Crystal record: NiAu2Zn (Pmmm)

The starting structure is a calculated one from the Alexandria database (agm003171260).

Method
r2SCAN: meta-GGA DFT (our DFT code), gave the structure
HSE06: hybrid DFT (our DFT code), relaxed for itself
PBEsol: plane-wave DFT (our DFT code), relaxed for itself
MACE-MPA-0: machine-learned potential, relaxed for itself

Computing times, on virtual CPUs of a shared AMD EPYC server
Method | k-points | One run
r2SCAN (our DFT code) | 12×10×6 | 56 s on 1 CPU
r2SCAN (VASP) | 12×10×6 | not given
PBEsol (our DFT code) | 12×10×6 | 37 s on 1 CPU
r2SCAN+rVV10 (our DFT code) | 12×10×6 | 31 s on 1 CPU
HSE06 (our DFT code) | 10×8×5 | 65 s on 2 CPUs
MACE-MPA-0 | n/a | under 1 s on 1 CPU
PBEsol+DMFT (w2dynamics) | 16×14×8 | not given
One run is the wall time to compute the 4-atom cell from scratch, at fixed geometry with those k-points, plus any analysis of its bands, orbitals and charges, which differs between methods. DMFT's k-points and times are for primitive cells, which can have fewer atoms, and one run covers its bands and all the iterations of its loop.

The properties listed below are for a state with no moment on Ni. The Fermi velocity is from interpolated bands, which at times puts it 10 to 20% too low. HSE06 tends to make a metal's bands too wide and its moments too large, so a GGA is often nearer to measurement. The density of states is a broadened average over interpolated bands, and can be 20% or more from the value at the Fermi level itself.

Structure
The crystal is orthorhombic (Pmmm). Its primitive cell in extended XYZ format, in Å:
4
Lattice="2.899 0 0 0 3.5072 0 0 0 5.7763" pbc="T T T"
Ni 0 0 0
Zn 0 0 2.888
Au 1.449 1.754 1.413
Au 1.449 1.754 4.364

Properties
Formation energy (eV/atom): r2SCAN gives −0.065, HSE06 gives −0.060, PBEsol gives −0.092, MACE-MPA-0 gives −0.072
Volume per atom (Å³): r2SCAN gives 14.68, HSE06 gives 14.82, PBEsol gives 14.40, MACE-MPA-0 gives 15.22
Bulk modulus (GPa): HSE06 gives 147, PBEsol gives 170, MACE-MPA-0 gives 131
Density of states at E_F (states/eV per atom): r2SCAN gives 0.48, HSE06 gives 0.35, PBEsol gives 0.49
Highest phonon at Γ (cm⁻¹): r2SCAN gives 200, HSE06 gives 203, PBEsol gives 209, MACE-MPA-0 gives 173
Mean Fermi velocity (10⁵ m/s): r2SCAN gives 6.2, HSE06 gives 8.5, PBEsol gives 6.0

It has no band gap in r2SCAN. It has none in HSE06 either. VdW-DF2 in the program VASP disagrees on the volume per atom, giving 17.05 Å³. Dynamical mean-field theory (PBEsol+DMFT in w2dynamics; U = 8.5 eV and J = 0.93 eV on Ni d) describes the paramagnet at 600 K. Such results depend on U and J. The paramagnet is a Fermi liquid. It has a mass enhancement of 1.7 and no large unscreened d moment.

Stability
At 0 K, r2SCAN finds no imaginary vibration at the zone centre, though MACE-MPA-0 finds it unstable, with imaginary vibration in a supercell of 64 atoms (down to 35i cm⁻¹).